Relaxed structures: ZrSn3S6Te2

Biaxial strain was applied to ZrSn3S6Te2 in the (001) plane. Positive strain is tensile. Indices refer to the conventional cell of the ordered crystal (Cm). The atoms and the rest of the lattice relaxed, so that the only stress is the imposed one.

ZrSn3S6Te2 (Cm), +1.2% biaxial strain in the (001) plane, relaxed in PBE (VASP):
{"group": "Cm", "cell": {"a": 13.333, "b": 8.225, "c": 7.292, "beta": 122.78}, "sites": [["S", "2a", 0.3688, 0, 0.6082], ["S", "2a", 0.3913, 0, 0.1357], ["S", "4b", 0.1137, 0.2792, 0.6266], ["S", "4b", 0.1345, 0.2792, 0.1339], ["Sn", "2a", 0.128, 0.5, 0.3844], ["Sn", "4b", 0.3804, 0.2305, 0.3697], ["Te", "2a", 0.3714, 0.5, 0.0711], ["Te", "2a", 0.3903, 0.5, 0.6827], ["Zr", "2a", 0.0931, 0.5, 0.8577]]}

ZrSn3S6Te2 (Cm), +2.4% biaxial strain in the (001) plane, relaxed in PBE (VASP):
{"group": "Cm", "cell": {"a": 13.43, "b": 8.323, "c": 7.268, "beta": 122.48}, "sites": [["S", "2a", 0.1076, 0.5, 0.3502], ["S", "2a", 0.1291, 0.5, 0.8682], ["S", "4b", 0.3648, 0.2186, 0.8639], ["S", "4b", 0.3874, 0.2183, 0.4003], ["Sn", "2a", 0.3726, 0, 0.1282], ["Sn", "4b", 0.1182, 0.272, 0.607], ["Te", "2a", 0.1125, 0, 0.908], ["Te", "2a", 0.1308, 0, 0.3307], ["Zr", "2a", 0.4066, 0, 0.6723]]}

ZrSn3S6Te2 (Cm), +3.6% biaxial strain in the (001) plane, relaxed in PBE (VASP):
{"group": "Cm", "cell": {"a": 13.452, "b": 8.42, "c": 7.247, "beta": 121.67}, "sites": [["S", "2a", 0.1065, 0.5, 0.3472], ["S", "2a", 0.127, 0.5, 0.8658], ["S", "4b", 0.3642, 0.2163, 0.8631], ["S", "4b", 0.3884, 0.2159, 0.4012], ["Sn", "2a", 0.3732, 0, 0.1278], ["Sn", "4b", 0.1165, 0.2748, 0.6045], ["Te", "2a", 0.1154, 0, 0.9146], ["Te", "2a", 0.1332, 0, 0.3335], ["Zr", "2a", 0.4066, 0, 0.6733]]}

ZrSn3S6Te2 (Cm), +3.6% biaxial strain in the (001) plane, other dimensions held, relaxed in PBE (VASP):
{"group": "Cm", "cell": {"a": 13.49, "b": 8.42, "c": 7.39, "beta": 122.48}, "sites": [["S", "2a", 0.1067, 0.5, 0.3523], ["S", "2a", 0.1278, 0.5, 0.862], ["S", "4b", 0.3646, 0.2134, 0.8634], ["S", "4b", 0.3878, 0.2154, 0.4014], ["Sn", "2a", 0.3734, 0, 0.1284], ["Sn", "4b", 0.1168, 0.2734, 0.6052], ["Te", "2a", 0.115, 0, 0.9167], ["Te", "2a", 0.1323, 0, 0.3302], ["Zr", "2a", 0.4063, 0, 0.6704]]}
